Relaxed structures: HfTi3

Films of HfTi3 with (110) faces were cut to different thicknesses. Each has the bulk's composition, and bare surfaces. Indices refer to the conventional cell of the ordered crystal (Pmmm). On the cubic axes of the simpler crystal in which Ti and Hf aren't told apart, (110) is of the type {111}. The in-plane lattice was held at the bulk's, and all atoms relaxed.

HfTi3 (Pmmm), relaxed in PBE (VASP):
{"group": "Pmmm", "cell": {"a": 3.008, "b": 4.081, "c": 6.06}, "sites": [["Hf", "1h", 0.5, 0.5, 0.5], ["Ti", "1f", 0.5, 0.5, 0], ["Ti", "2q", 0, 0, 0.2321]]}

The (110) surface of HfTi3 (Pmmm), 4.9 Å film, relaxed in PBE (VASP):
8
Lattice="6.0601 0 0 0 5.0703 0 0 0 15.4254" pbc="T T F"
Hf 3.03 0.632 6.366
Ti 0 0.618 6.556
Ti 1.518 3.33 6.835
Ti 4.542 3.33 6.835
Ti 1.518 1.449 8.59
Ti 4.542 1.449 8.59
Ti 0 4.161 8.869
Hf 3.03 4.147 9.059

The (110) surface of HfTi3 (Pmmm), 7.3 Å film, relaxed in PBE (VASP):
12
Lattice="6.0601 0 0 0 5.0703 0 0 0 17.8508" pbc="T T F"
Hf 3.03 0.797 6.534
Ti 0 0.708 6.702
Ti 1.414 3.222 6.653
Ti 4.646 3.222 6.653
Ti 1.486 1.496 8.925
Ti 4.574 1.496 8.925
Ti 0 4.031 8.925
Hf 3.03 4.031 8.925
Ti 0 2.284 11.149
Ti 1.414 4.839 11.198
Ti 4.646 4.839 11.198
Hf 3.03 2.195 11.317

The (110) surface of HfTi3 (Pmmm), 9.7 Å film, relaxed in PBE (VASP) (doubtful: the cells may differ in a second way, such as a distortion that only some of them made, so their differences needn't come from the stated change):
16
Lattice="6.0601 0 0 0 5.0703 0 0 0 20.2762" pbc="T T F"
Ti 0 1.246 6.54
Hf 3.03 1.344 6.579
Ti 1.403 3.896 6.73
Ti 4.657 3.896 6.73
Ti 1.383 2.095 8.766
Ti 4.677 2.095 8.766
Hf 3.03 4.564 8.963
Ti 0 4.685 9.006
Ti 0 1.589 11.271
Hf 3.03 1.71 11.313
Ti 1.383 4.179 11.51
Ti 4.677 4.179 11.51
Ti 1.403 2.379 13.546
Ti 4.657 2.379 13.546
Hf 3.03 4.931 13.697
Ti 0 5.028 13.736
